Crystal record: Ag3NbS2Se2 (Cmm2)

The starting structure is a calculated one from the Open Quantum Materials Database.

Method
r2SCAN: meta-GGA DFT (our DFT code), gave the structure
HSE06: hybrid DFT (VASP), at the r2SCAN geometry
PBEsol: plane-wave DFT (our DFT code), relaxed for itself
PET-OMat-S: machine-learned potential, relaxed for itself

Computing times, on virtual CPUs of a shared AMD EPYC server
Method | k-points | One run
r2SCAN (our DFT code) | 4×4×4 | 41 s on 1 CPU
PBEsol (our DFT code) | 4×4×4 | 20 s on 1 CPU
r2SCAN (GPAW) | 4×4×4 | not given
HSE06 (VASP) | 2×2×2 | not given
M06-SX (VASP) | 2×2×2 | not given
PET-OMat-S | n/a | under 1 s on 1 CPU
One run is the wall time to compute the 8-atom cell from scratch, at fixed geometry with those k-points, plus any analysis of its bands, orbitals and charges, which differs between methods.

The formation energy's elemental references include the S8 molecule.

Structure
data_Ag3NbS2Se2
_symmetry_space_group_name_H-M 'Cmm2'
_symmetry_Int_Tables_number 35
_cell_length_a 8.457
_cell_length_b 8.861
_cell_length_c 6.124
_cell_angle_alpha 90
_cell_angle_beta 90
_cell_angle_gamma 90
loop_
_atom_site_label
_atom_site_fract_x
_atom_site_fract_y
_atom_site_fract_z
S1 0 0.2138 0.7235
Se1 0.2412 0 0.2699
Nb1 0 0 0.502
Ag1 0 0 0.0011
Ag2 0.25 0.25 0.5044

Properties
Property | r2SCAN | HSE06 | PBEsol | PET-OMat-S
Band gap (eV) | 1.68 | 2.34 | 1.47 | n/a
Formation energy (eV/atom) | −0.545 | n/a | −0.437 | −0.472
Volume per atom (Å³) | 28.68 | n/a | 27.02 | 29.08
Mean static permittivity | 5.4 | n/a | 6.1 | n/a
Bulk modulus (GPa) | n/a | n/a | 28 | 23
Harmonic-mean hole mass (m_e) | 0.71 | n/a | 0.64 | n/a
Long-wavelength refractive index | 2.24 | n/a | 2.40 | n/a
Shear modulus (GPa) | n/a | n/a | 14 | 13
Debye temperature from elasticity (K) | n/a | n/a | 185 | 184

In r2SCAN the gap is indirect; the valence edge is mainly Se p and Ag d.

Stability
At 0 K, r2SCAN finds no imaginary vibration at the zone centre.